HfZrMn2Si2 (P-62m)

This crystal was built from HfZrRe2Si2 (Amm2; itself made from HfReSi by substitution) by rearranging the Zr and Hf atoms into a pattern of space group P-62m, then replacing Re by Mn.

We optimised the atoms and lattice with plane-wave PBE in VASP, keeping the symmetry. For comparison we relaxed it with the machine-learned potential SevenNet-l3i5.

Computing times, on virtual CPUs of a shared server
Method | k-points | One run
PBE (VASP) | 5×5×5 | 3.3 min on 12 CPUs
SevenNet-l3i5 | n/a | 1 s on 1 CPU
One run is the wall time to compute the 18-atom cell from scratch, at fixed geometry with those k-points, plus any analysis of its bands, orbitals and charges, which differs between methods.

The density of states is a broadened average over interpolated bands, and can be 20% or more from the value at the Fermi level itself. The formation energy's elemental references include antiferromagnetic fcc Mn. Bulk HfZrMn2Si2 was computed with parallel spins. At its relaxed geometry under PBE, one antiparallel start ends about 115 meV per magnetic atom higher, and no other order was tried.

data_HfZrMn2Si2
_symmetry_space_group_name_H-M 'P-62m'
_symmetry_Int_Tables_number 189
_cell_length_a 6.511
_cell_length_b 6.511
_cell_length_c 7.528
_cell_angle_alpha 90
_cell_angle_beta 90
_cell_angle_gamma 120
loop_
_atom_site_label
_atom_site_fract_x
_atom_site_fract_y
_atom_site_fract_z
Si1 0.3333 0.6667 0.2485
Si2 0 0 0.5
Si3 0 0 0
Zr1 0 0.4186 0.5
Hf1 0 0.4173 0
Mn1 0 0.7634 0.247

Formation energy (eV/atom): PBE gives −0.685, SevenNet-l3i5 gives −0.733
Spin moment per atom (μB): PBE gives 0.56
Volume per atom (Å³): PBE gives 15.35, SevenNet-l3i5 gives 15.25
Bulk modulus (GPa): SevenNet-l3i5 gives 124
Density of states within 0.4 eV of E_F (states/eV per atom): PBE gives 0.80

It has no band gap in PBE, and the states at the Fermi level are mainly Mn d.

At 0 K, SevenNet-l3i5 finds it unstable, with imaginary vibration at the zone centre (down to 99i cm⁻¹).